Crystal record: W2Cr2CN3 (Cm)

This crystal was built from W2Mo2CN3 (Cm; itself made from MoN by substitution) by replacing Mo by Cr.

How was it computed?
Structure relaxed by r2SCAN in the program VASP. Relaxed separately: PBEsol (VASP) and the machine-learned potential PET-OMat-S.

Computing times, on virtual CPUs of a shared Intel Xeon server
Method | k-points | One run
r2SCAN (VASP) | 6×6×5 | 2.9 min on 6 CPUs
PBEsol (VASP) | 6×6×5 | 94 s on 6 CPUs
MS2 (VASP) | 6×6×5 | 6.1 min on 4 CPUs
PET-OMat-S | n/a | under 1 s on 1 CPU
One run is the wall time to compute the 16-atom cell from scratch, at fixed geometry with those k-points, plus any analysis of its bands, orbitals and charges, which differs between methods.

The properties listed below are for a state with no moment on Cr. The formation energy's elemental references include diamond-cubic C. The density of states is a broadened average over interpolated bands, and can be 20% or more from the value at the Fermi level itself.

Where are the atoms?
The crystal is monoclinic (Cm). Its primitive cell in POSCAR format:
W2Cr2CN3
1.0
-4.877 -2.8177 0.0044
-4.877 2.8177 0.0044
0.0051 0 -5.4162
C N Cr W
2 6 4 4
Direct
0.1673 0.1673 0.7489
0.3316 0.3316 0.2391
0.6676 0.1662 0.7508
0.8338 0.8338 0.2182
0.8348 0.3334 0.236
0.1662 0.6676 0.7508
0.3334 0.8348 0.236
0.666 0.666 0.7535
0.4775 0.0167 0.9925
0.4984 0.4984 0.4813
0.0167 0.4775 0.9925
0.0128 0.0128 0.9913
0.9971 0.505 0.4918
0.4952 0.4952 0.9877
0.505 0.9971 0.4918
0.9966 0.9966 0.4921

What is known of its stability?
At 0 K, PET-OMat-S finds it unstable, with imaginary vibration at the zone centre (down to 35i cm⁻¹).

What does the calculation predict?
Formation energy (eV/atom): r2SCAN gives −0.281, PBEsol gives −0.441, PET-OMat-S gives −0.309
Volume per atom (Å³): r2SCAN gives 9.30, PBEsol gives 9.12, PET-OMat-S gives 9.42
Density of states within 0.4 eV of E_F (states/eV per atom): r2SCAN gives 0.48, PBEsol gives 0.51

It has no band gap in r2SCAN, and the states at the Fermi level are mainly Cr d and W d.